Tetragonal Al5N3P2 from first principles

This crystal was built from In5N3As2 (I4/mmm; itself made from InN by substitution) by replacing In by Al, then replacing As by P.

r2SCAN: meta-GGA DFT (VASP), gave the structure
HSE06: hybrid DFT (VASP), at the r2SCAN geometry
SOGGA: plane-wave DFT (VASP), relaxed for itself

Computing times, on virtual CPUs of a shared Intel Xeon server
Method | k-points | One run
r2SCAN (VASP) | 9×9×9 | 3.9 min on 1 CPU
SOGGA (VASP) | 9×9×9 | 1.8 min on 1 CPU
r2SCAN+D4 (VASP) | 9×9×9 | 5.7 min on 1 CPU
HSE06 (VASP) | 10×10×10 | 44 min on 16 CPUs
One run is the wall time to compute the 10-atom cell from scratch, at fixed geometry with those k-points, plus any analysis of its bands, orbitals and charges, which differs between methods. HSE06 (VASP) takes its exact exchange from every second k-point along each axis.

A machine-learned potential finds that this structure, once disturbed, distorts and gains at least 361 meV per atom. The formation energy's elemental references include orthorhombic P. HSE06 tends to make a metal's bands too wide and its moments too large, so a GGA is often nearer to measurement. SOGGA is a GGA for solids, which keeps the gradient expansion to second order. The density of states is a broadened average over interpolated bands, and can be 20% or more from the value at the Fermi level itself.

The crystal is tetragonal (I4/mmm). Its primitive cell in POSCAR format:
Al5N3P2
1.0
0 -3.1698 0
-3.1698 0 0
1.5849 -1.5849 -11.7657
N P Al
3 2 5
Direct
0.5 0.5 0
0.2922 0.7078 0.4156
0.7078 0.2922 0.5844
0.8961 0.1039 0.2077
0.1039 0.8961 0.7923
0.5826 0.4174 0.8347
0 0 0
0.4174 0.5826 0.1653
0.7888 0.2112 0.4224
0.2112 0.7888 0.5776

Method | Formation energy (eV/atom) | Volume per atom (Å³) | Density of states at E_F (states/eV per atom)
r2SCAN | −0.516 | 11.82 | 0.14
HSE06 | n/a | n/a | 0.08
SOGGA | −0.448 | 11.72 | 0.15

It has no band gap in r2SCAN, and the states at the Fermi level are mainly N p and P p. It has none in HSE06 either. The machine-learned potential SevenNet-0 has no result, as it relaxes the parent to another structure.